Relaxed structures: Fe4Pt3Pd

One point defect at a time was put into Fe4Pt3Pd: Fe vacancy; Pd vacancy. The perfect cell has 32 atoms. Its lattice was held, and the atoms relaxed.

Fe4Pt3Pd (P4/mmm), spin-polarized, relaxed in PBEsol:
{"group": "P4/mmm", "cell": {"a": 5.362, "c": 3.716}, "sites": [["Fe", "4j", 0.2507, 0.2507, 0], ["Pd", "1b", 0, 0, 0.5], ["Pt", "1d", 0.5, 0.5, 0.5], ["Pt", "2e", 0, 0.5, 0.5]]}

A neutral Fe vacancy in Fe4Pt3Pd (P4/mmm), 32-atom cell, spin-polarized, relaxed in PBEsol:
{"group": "Imm2", "cell": {"a": 7.584, "b": 14.866, "c": 7.584}, "sites": [["Fe", "2a", 0, 0, 0.2508], ["Fe", "2a", 0, 0, 0.7489], ["Fe", "2b", 0, 0.5, 0.2524], ["Fe", "4c", 0.2463, 0, 0.5003], ["Fe", "4c", 0.2483, 0.5, 0.5008], ["Fe", "4d", 0, 0.25, 0.2505], ["Fe", "4d", 0, 0.2517, 0.7496], ["Fe", "8e", 0.2495, 0.2502, 0], ["Pd", "4d", 0, 0.1249, 0.9989], ["Pd", "4d", 0, 0.3778, 0.9976], ["Pt", "4d", 0, 0.1257, 0.5009], ["Pt", "4d", 0, 0.3757, 0.5016], ["Pt", "8e", 0.2497, 0.376, 0.7495], ["Pt", "8e", 0.2499, 0.3749, 0.25]]}

A neutral Pd vacancy in Fe4Pt3Pd (P4/mmm), 32-atom cell, spin-polarized, relaxed in PBEsol:
{"group": "I4/mmm", "cell": {"a": 7.584, "c": 14.866}, "sites": [["Fe", "16n", 0, 0.2475, 0.3768], ["Fe", "16n", 0, 0.2506, 0.1249], ["Pd", "2a", 0, 0, 0], ["Pd", "4e", 0, 0, 0.2517], ["Pt", "4c", 0, 0.5, 0], ["Pt", "4d", 0, 0.5, 0.25], ["Pt", "8f", 0.25, 0.25, 0.25], ["Pt", "8h", 0.2445, 0.2445, 0.5]]}
